Relaxed structures: Ti4AuC2As

One point defect at a time was put into Ti4AuC2As: C vacancy; As-on-Au antisite. The perfect cell has 32 atoms. Its lattice was held, and the atoms relaxed.

A neutral C vacancy in Ti4AuC2As (P-6m2), 32-atom cell, relaxed in r2SCAN:
{"group": "P3m1", "cell": {"a": 6.264, "c": 12.776}, "sites": [["As", "1c", "2/3", "1/3", 0.498], ["As", "3d", 0.1684, 0.3368, 0.4997], ["Au", "1a", 0, 0, 0.9989], ["Au", "3d", 0.0007, 0.5004, 0.0017], ["C", "1b", "1/3", "2/3", 0.739], ["C", "3d", 0.3328, 0.1664, 0.2612], ["C", "3d", 0.3329, 0.1665, 0.7393], ["Ti", "1a", 0, 0, 0.3516], ["Ti", "1a", 0, 0, 0.6489], ["Ti", "1c", "2/3", "1/3", 0.1735], ["Ti", "1c", "2/3", "1/3", 0.8288], ["Ti", "3d", 0.1586, 0.3173, 0.1693], ["Ti", "3d", 0.167, 0.3341, 0.8277], ["Ti", "3d", 0.5006, 0.0012, 0.6483], ["Ti", "3d", 0.5054, 0.0108, 0.3532]]}

A neutral C vacancy in Ti4AuC2As (P-6m2), 32-atom cell, relaxed in PBEsol:
{"group": "P3m1", "cell": {"a": 6.167, "c": 12.837}, "sites": [["As", "1b", "1/3", "2/3", 0.498], ["As", "3d", 0.3308, 0.1654, 0.4997], ["Au", "1c", "2/3", "1/3", 0.999], ["Au", "3d", 0.1664, 0.3327, 0.0015], ["C", "1a", 0, 0, 0.7399], ["C", "3d", 0.5, 0, 0.2602], ["C", "3d", 0.5001, 0.0002, 0.7402], ["Ti", "1b", "1/3", "2/3", 0.173], ["Ti", "1b", "1/3", "2/3", 0.8288], ["Ti", "1c", "2/3", "1/3", 0.3498], ["Ti", "1c", "2/3", "1/3", 0.6506], ["Ti", "3d", 0.1673, 0.3345, 0.6499], ["Ti", "3d", 0.1714, 0.3428, 0.3516], ["Ti", "3d", 0.3327, 0.1664, 0.828], ["Ti", "3d", 0.3478, 0.1739, 0.1693]]}

A neutral C vacancy in Ti4AuC2As (P-6m2), 32-atom cell, relaxed in r2SCAN+SOC:
{"group": "P3m1", "cell": {"a": 6.263, "c": 12.752}, "sites": [["As", "1b", "1/3", "2/3", 0.498], ["As", "3d", 0.33, 0.165, 0.4996], ["Au", "1c", "2/3", "1/3", 0.999], ["Au", "3d", 0.1662, 0.3325, 0.0018], ["C", "1a", 0, 0, 0.7394], ["C", "3d", 0.5002, 0.0004, 0.7397], ["C", "3d", 0.5002, 0.0005, 0.2607], ["Ti", "1b", "1/3", "2/3", 0.1727], ["Ti", "1b", "1/3", "2/3", 0.8296], ["Ti", "1c", "2/3", "1/3", 0.3512], ["Ti", "1c", "2/3", "1/3", 0.6492], ["Ti", "3d", 0.1673, 0.3345, 0.6486], ["Ti", "3d", 0.172, 0.344, 0.3529], ["Ti", "3d", 0.3326, 0.1663, 0.8285], ["Ti", "3d", 0.3491, 0.1746, 0.1684]]}

A neutral As-on-Au antisite in Ti4AuC2As (P-6m2), 32-atom cell, relaxed in r2SCAN:
{"group": "P-6m2", "cell": {"a": 6.264, "c": 12.776}, "sites": [["As", "1b", 0, 0, 0.5], ["As", "1c", "1/3", "2/3", 0], ["As", "3k", 0.0001, 0.5001, 0.5], ["Au", "3j", 0.3336, 0.1668, 0], ["C", "2i", "2/3", "1/3", 0.2589], ["C", "6n", 0.167, 0.3341, 0.2588], ["Ti", "2g", 0, 0, 0.1717], ["Ti", "2h", "1/3", "2/3", 0.3503], ["Ti", "6n", 0.3344, 0.1672, 0.3505], ["Ti", "6n", 0.5011, 0.0023, 0.1707]]}

A neutral As-on-Au antisite in Ti4AuC2As (P-6m2), 32-atom cell, relaxed in PBEsol:
{"group": "P-6m2", "cell": {"a": 6.167, "c": 12.837}, "sites": [["As", "1b", 0, 0, 0.5], ["As", "1c", "1/3", "2/3", 0], ["As", "3k", 0, 0.5, 0.5], ["Au", "3j", 0.3328, 0.1664, 0], ["C", "2i", "2/3", "1/3", 0.2577], ["C", "6n", 0.167, 0.334, 0.2578], ["Ti", "2g", 0, 0, 0.1711], ["Ti", "2h", "1/3", "2/3", 0.3484], ["Ti", "6n", 0.3343, 0.1672, 0.3483], ["Ti", "6n", 0.5009, 0.0018, 0.1702]]}

A neutral As-on-Au antisite in Ti4AuC2As (P-6m2), 32-atom cell, relaxed in r2SCAN+SOC:
{"group": "P-6m2", "cell": {"a": 6.263, "c": 12.752}, "sites": [["As", "1a", 0, 0, 0], ["As", "1f", "2/3", "1/3", 0.5], ["As", "3k", 0.1666, 0.3333, 0.5], ["Au", "3j", 0.0003, 0.5001, 0], ["C", "2h", "1/3", "2/3", 0.2587], ["C", "6n", 0.3326, 0.1663, 0.2586], ["Ti", "2g", 0, 0, 0.3501], ["Ti", "2i", "2/3", "1/3", 0.1709], ["Ti", "6n", 0.0009, 0.5005, 0.3503], ["Ti", "6n", 0.1679, 0.3358, 0.1701]]}
